Relaxed structures: CuSe

Biaxial strain was applied to CuSe in the (0001) plane. Positive strain is tensile. The atoms and the rest of the lattice relaxed, so that the only stress is the imposed one.

CuSe (P63/mmc), unstable to distortion according to a learned potential, relaxed in PBEsol (VASP):
{"group": "P6_3/mmc", "cell": {"a": 3.96, "c": 17.188}, "sites": [["Cu", "2d", "1/3", "2/3", 0.75], ["Cu", "4f", "1/3", "2/3", 0.1081], ["Se", "2c", "1/3", "2/3", 0.25], ["Se", "4e", 0, 0, 0.0701]]}

CuSe (P63/mmc), unstable to distortion according to a learned potential, relaxed in r2SCAN (GPAW):
{"group": "P6_3/mmc", "cell": {"a": 3.998, "c": 17.369}, "sites": [["Cu", "2d", "1/3", "2/3", 0.75], ["Cu", "4f", "1/3", "2/3", 0.1078], ["Se", "2c", "1/3", "2/3", 0.25], ["Se", "4e", 0, 0, 0.0691]]}

CuSe (P63/mmc), +1% biaxial strain in the (0001) plane, relaxed in PBEsol (VASP):
{"group": "P6_3/mmc", "cell": {"a": 4.0, "c": 17.114}, "sites": [["Cu", "2d", "1/3", "2/3", 0.75], ["Cu", "4f", "1/3", "2/3", 0.1074], ["Se", "2c", "1/3", "2/3", 0.25], ["Se", "4e", 0, 0, 0.0704]]}

CuSe (P63/mmc), +2% biaxial strain in the (0001) plane, relaxed in PBEsol (VASP):
{"group": "P6_3/mmc", "cell": {"a": 4.039, "c": 17.046}, "sites": [["Cu", "2d", "1/3", "2/3", 0.75], ["Cu", "4f", "1/3", "2/3", 0.1069], ["Se", "2c", "1/3", "2/3", 0.25], ["Se", "4e", 0, 0, 0.0708]]}

CuSe (P63/mmc), +3% biaxial strain in the (0001) plane, relaxed in PBEsol (VASP):
{"group": "P6_3/mmc", "cell": {"a": 4.079, "c": 16.981}, "sites": [["Cu", "2d", "1/3", "2/3", 0.75], ["Cu", "4f", "1/3", "2/3", 0.1065], ["Se", "2c", "1/3", "2/3", 0.25], ["Se", "4e", 0, 0, 0.0711]]}

CuSe (P63/mmc), +3% biaxial strain in the (0001) plane, relaxed in r2SCAN (GPAW):
{"group": "P6_3/mmc", "cell": {"a": 4.118, "c": 17.163}, "sites": [["Cu", "2d", "1/3", "2/3", 0.75], ["Cu", "4f", "1/3", "2/3", 0.1063], ["Se", "2c", "1/3", "2/3", 0.25], ["Se", "4e", 0, 0, 0.07]]}

CuSe (P63/mmc), +3% biaxial strain in the (0001) plane, other dimensions held, relaxed in PBEsol (VASP):
{"group": "P6_3/mmc", "cell": {"a": 4.079, "c": 17.187}, "sites": [["Cu", "2d", "1/3", "2/3", 0.75], ["Cu", "4f", "1/3", "2/3", 0.1069], ["Se", "2c", "1/3", "2/3", 0.25], ["Se", "4e", 0, 0, 0.0705]]}
